Relaxed structures: Ru2GeSi

Films of Ru2GeSi with (001) faces were cut to different thicknesses. Each has the bulk's composition, and bare surfaces. The in-plane lattice was held at the bulk's, and all atoms relaxed.

The (001) surface of Ru2GeSi (P21), 4.8 Å film, relaxed in r2SCAN (VASP):
8
Lattice="4.7766 0 0 0 4.786 0 0 0 16.9137" pbc="T T F"
Ge 1.574 1.946 6.612
Ru 0.777 4.341 6.972
Si 3.899 2.821 7.759
Ru 3.214 0.464 7.854
Ru 1.722 2.857 9.06
Si 1.036 0.428 9.155
Ru 4.159 1.948 9.942
Ge 3.361 4.339 10.301

The (001) surface of Ru2GeSi (P21), 9.5 Å film, relaxed in r2SCAN (VASP):
16
Lattice="4.7766 0 0 0 4.786 0 0 0 21.6837" pbc="T T F"
Ge 1.514 1.892 6.519
Ru 0.751 4.27 6.831
Ru 3.125 0.568 7.892
Si 4.032 2.824 7.983
Si 0.905 0.436 8.946
Ru 1.855 2.94 9.044
Ru 4.262 1.849 10.237
Ge 3.304 4.365 10.365
Ge 1.711 1.972 11.319
Ru 0.753 4.242 11.447
Ru 3.159 0.547 12.64
Si 4.11 2.829 12.738
Si 0.983 0.431 13.701
Ru 1.89 2.961 13.791
Ru 4.264 1.877 14.852
Ge 3.501 4.285 15.165

The (001) surface of Ru2GeSi (P21), 14.3 Å film, relaxed in r2SCAN (VASP):
24
Lattice="4.7766 0 0 0 4.786 0 0 0 26.4536" pbc="T T F"
Ge 1.532 1.879 6.503
Ru 0.76 4.247 6.8
Ru 3.123 0.574 7.894
Si 4.034 2.829 7.971
Si 0.89 0.428 8.91
Ru 1.859 2.947 9.041
Ru 4.272 1.835 10.229
Ge 3.295 4.367 10.378
Ge 1.722 1.977 11.289
Ru 0.738 4.229 11.444
Ru 3.163 0.593 12.665
Si 4.153 2.812 12.817
Si 0.941 0.419 13.637
Ru 1.931 2.986 13.788
Ru 4.356 1.836 15.01
Ge 3.372 4.37 15.164
Ge 1.8 1.974 16.076
Ru 0.822 4.228 16.225
Ru 3.236 0.554 17.413
Si 4.204 2.821 17.543
Si 1.061 0.436 18.483
Ru 1.971 2.967 18.56
Ru 4.334 1.854 19.654
Ge 3.562 4.272 19.95
